Relaxed structures: Bi2Te2O7

A uniaxial stress strained Bi2Te2O7 along [100]. Positive strain is tensile. Indices refer to the conventional cell of the ordered crystal (C2/m). The atoms and the rest of the lattice relaxed, so that the only stress is the imposed one.

Bi2Te2O7 (C2/m), relaxed in r2SCAN (our DFT code):
{"group": "C2/m", "cell": {"a": 8.162, "b": 7.838, "c": 5.852, "beta": 98.37}, "sites": [["Bi", "4g", 0, 0.277, 0], ["O", "2c", 0, 0, 0.5], ["O", "4i", 0, 0.5, 0.7726], ["O", "8j", 0.2331, 0.1877, 0.7768], ["Te", "4i", 0.2463, 0, 0.5756]]}

Bi2Te2O7 (C2/m), relaxed in optB86b-vdW (VASP):
{"group": "C2/m", "cell": {"a": 8.187, "b": 7.678, "c": 5.692, "beta": 97.24}, "sites": [["Bi", "4g", 0, 0.2684, 0], ["O", "2c", 0, 0, 0.5], ["O", "4i", 0.0001, 0.5, 0.7624], ["O", "8j", 0.2355, 0.1953, 0.7707], ["Te", "4i", 0.2496, 0.5, 0.4401]]}

Bi2Te2O7 (C2/m), -2% uniaxial strain along [100], relaxed in r2SCAN (our DFT code):
{"group": "C2/m", "cell": {"a": 7.999, "b": 7.864, "c": 5.966, "beta": 98.09}, "sites": [["Bi", "4g", 0, 0.2768, 0], ["O", "2c", 0, 0, 0.5], ["O", "4i", 0.0046, 0.5, 0.7786], ["O", "8j", 0.2323, 0.1874, 0.7761], ["Te", "4i", 0.2496, 0, 0.5801]]}

Bi2Te2O7 (C2/m), -2% uniaxial strain along [100], relaxed in PBEsol (our DFT code):
{"group": "C2/m", "cell": {"a": 7.97, "b": 7.787, "c": 5.826, "beta": 97.08}, "sites": [["Bi", "4g", 0, 0.2734, 0], ["O", "2c", 0, 0, 0.5], ["O", "4i", 0.0045, 0.5, 0.7714], ["O", "8j", 0.234, 0.1925, 0.7718], ["Te", "4i", 0.2477, 0.5, 0.4293]]}

Bi2Te2O7 (C2/m), -1% uniaxial strain along [100], relaxed in r2SCAN (our DFT code):
{"group": "C2/m", "cell": {"a": 8.08, "b": 7.85, "c": 5.906, "beta": 98.22}, "sites": [["Bi", "4g", 0, 0.2768, 0], ["O", "2c", 0, 0, 0.5], ["O", "4i", 0.0022, 0.5, 0.7755], ["O", "8j", 0.2327, 0.1876, 0.7764], ["Te", "4i", 0.2479, 0, 0.5777]]}

Bi2Te2O7 (C2/m), -1% uniaxial strain along [100], relaxed in PBEsol (our DFT code):
{"group": "C2/m", "cell": {"a": 8.051, "b": 7.761, "c": 5.773, "beta": 97.22}, "sites": [["Bi", "4g", 0, 0.2731, 0], ["O", "2c", 0, 0, 0.5], ["O", "4i", 0.0021, 0.5, 0.7684], ["O", "8j", 0.2343, 0.1928, 0.7723], ["Te", "4i", 0.2492, 0.5, 0.4316]]}

Bi2Te2O7 (C2/m), +1% uniaxial strain along [100], relaxed in r2SCAN (our DFT code):
{"group": "C2/m", "cell": {"a": 8.244, "b": 7.828, "c": 5.807, "beta": 98.57}, "sites": [["Bi", "4g", 0, 0.2773, 0], ["O", "2c", 0, 0, 0.5], ["O", "4i", 0.002, 0.5, 0.2298], ["O", "8j", 0.2334, 0.1877, 0.7773], ["Te", "4i", 0.2447, 0, 0.5738]]}

Bi2Te2O7 (C2/m), +1% uniaxial strain along [100], relaxed in PBEsol (our DFT code):
{"group": "C2/m", "cell": {"a": 8.214, "b": 7.72, "c": 5.687, "beta": 97.56}, "sites": [["Bi", "4g", 0, 0.273, 0], ["O", "2c", 0, 0, 0.5], ["O", "4i", 0.0022, 0.5, 0.2365], ["O", "8j", 0.2348, 0.1931, 0.7735], ["Te", "4i", 0.2477, 0, 0.565]]}

Bi2Te2O7 (C2/m), +2% uniaxial strain along [100], relaxed in r2SCAN (our DFT code):
{"group": "C2/m", "cell": {"a": 8.325, "b": 7.82, "c": 5.769, "beta": 98.8}, "sites": [["Bi", "4g", 0, 0.2776, 0], ["O", "2c", 0, 0, 0.5], ["O", "4i", 0.0039, 0.5, 0.2319], ["O", "8j", 0.2337, 0.1876, 0.7778], ["Te", "4i", 0.243, 0, 0.5724]]}

Bi2Te2O7 (C2/m), +2% uniaxial strain along [100], relaxed in PBEsol (our DFT code):
{"group": "C2/m", "cell": {"a": 8.295, "b": 7.704, "c": 5.655, "beta": 97.79}, "sites": [["Bi", "4g", 0, 0.2731, 0], ["O", "2c", 0, 0, 0.5], ["O", "4i", 0.0042, 0.5, 0.2384], ["O", "8j", 0.2349, 0.1932, 0.7742], ["Te", "4i", 0.2462, 0, 0.564]]}

Bi2Te2O7 (C2/m), +2% uniaxial strain along [100], relaxed in optB86b-vdW (VASP):
{"group": "C2/m", "cell": {"a": 8.35, "b": 7.653, "c": 5.626, "beta": 97.6}, "sites": [["Bi", "4g", 0, 0.269, 0], ["O", "2c", 0, 0, 0.5], ["O", "4i", 0.0037, 0.5, 0.2418], ["O", "8j", 0.2357, 0.1951, 0.7725], ["Te", "4i", 0.2473, 0, 0.5578]]}

Bi2Te2O7 (C2/m), +2% uniaxial strain along [100], other dimensions held, relaxed in r2SCAN (our DFT code):
{"group": "C2/m", "cell": {"a": 8.325, "b": 7.838, "c": 5.854, "beta": 98.52}, "sites": [["Bi", "4g", 0, 0.2789, 0], ["O", "2c", 0, 0, 0.5], ["O", "4i", 0.0035, 0.5, 0.229], ["O", "8j", 0.233, 0.187, 0.7799], ["Te", "4i", 0.2428, 0, 0.5775]]}

Bi2Te2O7 (C2/m), +2% uniaxial strain along [100], other dimensions held, relaxed in PBEsol (our DFT code):
{"group": "C2/m", "cell": {"a": 8.295, "b": 7.738, "c": 5.729, "beta": 97.53}, "sites": [["Bi", "4g", 0, 0.2748, 0], ["O", "2c", 0, 0, 0.5], ["O", "4i", 0.004, 0.5, 0.2359], ["O", "8j", 0.2343, 0.1923, 0.7762], ["Te", "4i", 0.2459, 0, 0.569]]}
